Computed properties of KH2P (P21/m)

This crystal was modelled from KH2N (P21/m) by replacing N by P.

How was it computed?
Structure relaxed by PBE in the program VASP. Also run on that structure: the hybrid HSE06 (VASP). Relaxed separately: the machine-learned potential MACE-MPA-0+D3(BJ) and r2SCAN (GPAW).

Computing times, on virtual CPUs of a shared server
Method | k-points | One run
PBE (VASP) | 6×7×4 | not given
r2SCAN (GPAW) | 6×7×4 | 3.5 min on 8 CPUs
HSE06 (VASP) | 3×4×2 | not given
MACE-MPA-0+D3(BJ) | n/a | under 1 s on 1 CPU
One run is the wall time to compute the 8-atom cell from scratch, at fixed geometry with those k-points, plus any analysis of its bands, orbitals and charges, which differs between methods.

The formation energy's elemental references include orthorhombic P.

Where are the atoms?
{"space_group": "P21/m (No. 11)", "abc_angstrom": [5.426, 4.376, 7.12], "angles": [90, 94.02, 90], "sites": [["H", "4f", 0.7233, 0.0134, 0.122], ["P", "2e", 0.7553, 0.25, 0.2611], ["K", "2e", 0.25, 0.75, 0.2683]]}

What does the calculation predict?
Band gap (eV): PBE gives 2.13, HSE06 gives 3.04, r2SCAN gives 2.50
Formation energy (eV/atom): PBE gives −0.283, MACE-MPA-0+D3(BJ) gives −0.353, r2SCAN gives −0.352
Volume per atom (Å³): PBE gives 21.08, MACE-MPA-0+D3(BJ) gives 18.01, r2SCAN gives 20.25
Mean static permittivity: PBE gives 6.9
Bulk modulus (GPa): PBE gives 11, MACE-MPA-0+D3(BJ) gives 22
Harmonic-mean electron mass (m_e): PBE gives 0.379, r2SCAN gives 0.669
Harmonic-mean hole mass (m_e): PBE gives 0.73, r2SCAN gives 0.77

In PBE the gap is direct; the valence edge is mainly P p; the conduction edge is mainly P s and K s.

What is known of its stability?
At 0 K, PBE finds no imaginary vibration at the zone centre.